Relaxed structures: CuTe

One point defect at a time was put into a sheet of CuTe: Cu vacancy; Te-on-Cu antisite; Te vacancy. The perfect cell has 32 atoms. Its lattice was held, and the atoms relaxed.

A sheet of CuTe, relaxed in PBE (CP2K):
32
Lattice="-6.6001 8.1053 0 -6.6001 -8.1053 0 0 0 16.9112" pbc="T T F"
Te -6.6 -4.053 6.51
Te -3.3 -4.053 6.51
Te -9.9 0 6.51
Te -6.6 0 6.51
Te -3.3 0 6.51
Te 0 0 6.51
Te -6.6 4.053 6.51
Te -3.3 4.053 6.51
Cu -6.6 -6.079 8.206
Cu -9.9 -2.026 8.206
Cu -6.6 -2.026 8.206
Cu -3.3 -2.026 8.206
Cu -9.9 2.026 8.206
Cu -6.6 2.026 8.206
Cu -3.3 2.026 8.206
Cu -6.6 6.079 8.206
Cu -8.25 -4.053 8.706
Cu -4.95 -4.053 8.706
Cu -11.55 0 8.706
Cu -8.25 0 8.706
Cu -4.95 0 8.706
Cu -1.65 0 8.706
Cu -8.25 4.053 8.706
Cu -4.95 4.053 8.706
Te -4.95 -6.079 10.402
Te -8.25 -2.026 10.402
Te -4.95 -2.026 10.402
Te -1.65 -2.026 10.402
Te -8.25 2.026 10.402
Te -4.95 2.026 10.402
Te -1.65 2.026 10.402
Te -4.95 6.079 10.402

A neutral Cu vacancy in a sheet of CuTe, 32-atom cell, relaxed in PBEsol (VASP):
31
Lattice="-6.3585 7.8992 0 -6.3585 -7.8992 0 0 0 16.9112" pbc="T T F"
Te -6.359 -0.003 6.532
Te -6.359 3.952 6.532
Te -6.359 -7.763 6.554
Te -6.359 -4.086 6.554
Te -9.494 -3.97 6.567
Te -3.223 -3.97 6.567
Te -9.582 0.02 6.567
Te -3.135 0.02 6.567
Cu -6.359 -1.988 8.144
Cu -6.359 5.938 8.144
Cu -9.538 -1.975 8.201
Cu -3.179 -1.975 8.201
Cu -9.594 1.975 8.247
Cu -6.359 1.975 8.215
Cu -3.123 1.975 8.247
Cu -7.84 -3.972 8.707
Cu -4.877 -3.972 8.707
Cu -11.236 0.022 8.707
Cu -7.939 0.004 8.707
Cu -4.779 0.004 8.707
Cu -1.481 0.022 8.707
Cu -7.939 3.946 8.707
Cu -4.779 3.946 8.707
Te -7.884 -5.924 10.364
Te -4.833 -5.924 10.364
Te -11.125 -1.968 10.357
Te -7.95 -1.981 10.357
Te -4.767 -1.981 10.357
Te -1.592 -1.968 10.357
Te -7.982 1.975 10.376
Te -4.735 1.975 10.376

A neutral Cu vacancy in a sheet of CuTe, 32-atom cell, relaxed in PBE (CP2K):
31
Lattice="-6.6001 8.1053 0 -6.6001 -8.1053 0 0 0 16.9112" pbc="T T F"
Te -9.816 -4.075 6.538
Te -3.384 -4.075 6.538
Te -6.6 -4.018 6.476
Te -9.984 0.022 6.538
Te -3.216 0.022 6.538
Te -6.6 0.074 6.531
Te -6.6 3.978 6.531
Te -6.6 8.07 6.476
Cu -9.9 -2.026 8.205
Cu -6.6 -1.978 8.155
Cu -3.3 -2.026 8.205
Cu -6.6 6.031 8.155
Cu -10.035 2.026 8.258
Cu -6.6 2.026 8.29
Cu -3.165 2.026 8.258
Cu -8.102 -4.055 8.703
Cu -5.098 -4.055 8.703
Cu -11.698 0.003 8.703
Cu -8.293 0.008 8.696
Cu -4.907 0.008 8.696
Cu -1.502 0.003 8.703
Cu -8.293 4.044 8.696
Cu -4.907 4.044 8.696
Te -8.134 -6.079 10.388
Te -5.066 -6.079 10.388
Te -8.254 -2.006 10.389
Te -4.946 -2.006 10.389
Te -8.329 2.026 10.393
Te -4.871 2.026 10.393
Te -8.254 6.058 10.389
Te -4.946 6.058 10.389

A neutral Te-on-Cu antisite in a sheet of CuTe, 32-atom cell, relaxed in PBEsol (VASP):
32
Lattice="-6.3585 7.8992 0 -6.3585 -7.8992 0 0 0 16.9112" pbc="T T F"
Te -6.359 -5.924 5.894
Te -6.359 -3.048 6.421
Te -6.359 6.998 6.421
Te -9.494 -3.804 6.621
Te -3.223 -3.804 6.621
Te -9.582 -0.146 6.621
Te -3.135 -0.146 6.621
Te -6.359 0.249 6.821
Te -6.359 3.701 6.821
Cu -10.703 1.975 7.546
Cu -2.014 1.975 7.546
Cu -9.538 -1.975 8.425
Cu -3.179 -1.975 8.425
Cu -6.359 -1.679 8.55
Cu -6.359 5.628 8.55
Cu -7.738 -3.781 8.695
Cu -4.98 -3.781 8.695
Cu -11.338 -0.169 8.695
Cu -1.379 -0.169 8.695
Cu -6.359 1.975 8.721
Cu -8.157 0.094 8.876
Cu -4.56 0.094 8.876
Cu -8.157 3.855 8.876
Cu -4.56 3.855 8.876
Te -7.868 -5.924 10.122
Te -4.849 -5.924 10.122
Te -11.107 -1.992 10.557
Te -7.969 -1.958 10.557
Te -4.748 -1.958 10.557
Te -1.61 -1.992 10.557
Te -8.108 1.975 10.599
Te -4.609 1.975 10.599

A neutral Te-on-Cu antisite in a sheet of CuTe, 32-atom cell, relaxed in PBE (CP2K):
32
Lattice="-6.6001 8.1053 0 -6.6001 -8.1053 0 0 0 16.9112" pbc="T T F"
Te -6.6 -6.079 5.733
Te -6.6 -3.173 6.396
Te -6.6 7.226 6.396
Te -9.898 -3.926 6.605
Te -3.302 -3.926 6.605
Te -9.902 -0.127 6.605
Te -3.298 -0.127 6.605
Te -6.6 0.243 6.812
Te -6.6 3.81 6.812
Cu -11.145 2.026 7.482
Cu -2.055 2.026 7.482
Cu -9.9 -2.026 8.423
Cu -3.3 -2.026 8.423
Cu -6.6 -1.748 8.566
Cu -6.6 5.8 8.566
Cu -8.062 -3.882 8.686
Cu -5.139 -3.882 8.686
Cu -11.739 -0.171 8.686
Cu -1.461 -0.171 8.686
Cu -6.6 2.026 8.769
Cu -8.432 0.066 8.908
Cu -4.768 0.066 8.908
Cu -8.432 3.987 8.908
Cu -4.768 3.987 8.908
Te -8.151 -6.079 10.137
Te -5.049 -6.079 10.137
Te -11.525 -2.022 10.599
Te -8.276 -2.031 10.599
Te -4.925 -2.031 10.599
Te -1.675 -2.022 10.599
Te -8.462 2.026 10.627
Te -4.738 2.026 10.627

A neutral Te vacancy in a sheet of CuTe, 32-atom cell, relaxed in PBEsol (VASP):
31
Lattice="-6.3585 7.8992 0 -6.3585 -7.8992 0 0 0 16.9112" pbc="T T F"
Te -6.359 0 6.395
Te -6.359 -4.006 6.561
Te -3.179 -3.95 6.589
Te -3.179 3.95 6.589
Te -6.359 4.006 6.561
Te -10.449 0 6.708
Te -2.268 0 6.708
Cu -6.359 -1.911 8.073
Cu -6.359 1.911 8.073
Cu -6.359 -5.972 8.243
Cu -9.833 -1.984 8.231
Cu -2.884 -1.984 8.231
Cu -8.226 0 8.181
Cu -4.491 0 8.181
Cu -9.833 1.984 8.231
Cu -2.884 1.984 8.231
Cu -6.359 5.972 8.243
Cu -7.906 -3.854 8.747
Cu -4.811 -3.854 8.747
Cu -7.906 3.854 8.747
Cu -4.811 3.854 8.747
Cu -11.299 0 9.108
Cu -1.418 0 9.108
Te -7.986 -1.729 10.175
Te -4.731 -1.729 10.175
Te -7.986 1.729 10.175
Te -4.731 1.729 10.175
Te -7.907 -5.73 10.534
Te -4.81 -5.73 10.534
Te -7.907 5.73 10.534
Te -4.81 5.73 10.534
